Computed properties of Na2AgTlBr5Cl (P1)

This crystal was modelled from Na2AgTlCl6 (R3) by replacing 83.3% of the Cl by Br in an ordered pattern.

r2SCAN: meta-GGA DFT, gave the structure
PBEsol: plane-wave DFT, relaxed for itself
PET-OMat-S: machine-learned potential, relaxed for itself

Computing times, on virtual CPUs of a shared AMD EPYC server
Method | k-points | One run
r2SCAN | 5×5×5 | 3.2 min on 1 CPU
PBEsol | 5×5×5 | 1.8 min on 1 CPU
r2SCAN+SOC | 5×5×5 | 3.2 min on 2 CPUs
PET-OMat-S | n/a | under 1 s on 1 CPU
One run is the wall time to compute the 10-atom cell from scratch, at fixed geometry with those k-points, plus any analysis of its bands, orbitals and charges, which differs between methods.

Spin-orbit coupling is left out of the properties listed below, though the crystal holds Tl. The formation energy's elemental references include the Br2 molecule.

The crystal is triclinic (P1). Its primitive cell in POSCAR format:
Na2AgTlBr5Cl
1.0
3.5799 2.0556 6.3974
-3.6383 2.0374 6.4364
-0.0449 -4.1699 6.4422
Na Br Cl Ag Tl
2 5 1 1 1
Direct
0.9884 0.0046 0.9895
0.5262 0.4862 0.5076
0.4144 0.0797 0.6961
0.0796 0.6938 0.4135
0.6944 0.4171 0.0823
0.5576 0.9357 0.1896
0.1853 0.57 0.9303
0.9355 0.1866 0.574
0.8062 0.8075 0.7946
0.3014 0.3077 0.3115

Property | Method and value
Band gap (eV) | r2SCAN gives 0.72, PBEsol gives 0.29
Formation energy (eV/atom) | r2SCAN gives −1.182, PBEsol gives −1.023, PET-OMat-S gives −1.060
Volume per atom (Å³) | r2SCAN gives 28.83, PBEsol gives 28.19, PET-OMat-S gives 30.15
Bulk modulus (GPa) | PBEsol gives 26, PET-OMat-S gives 19

In r2SCAN the gap is direct; the valence edge is mainly Br p and Ag d; the conduction edge is mainly Br p and Tl s. The hybrid HSE06 in a DFT program has no result, as it relaxes the crystal to another structure.

At 0 K, r2SCAN finds no imaginary vibration at the zone centre.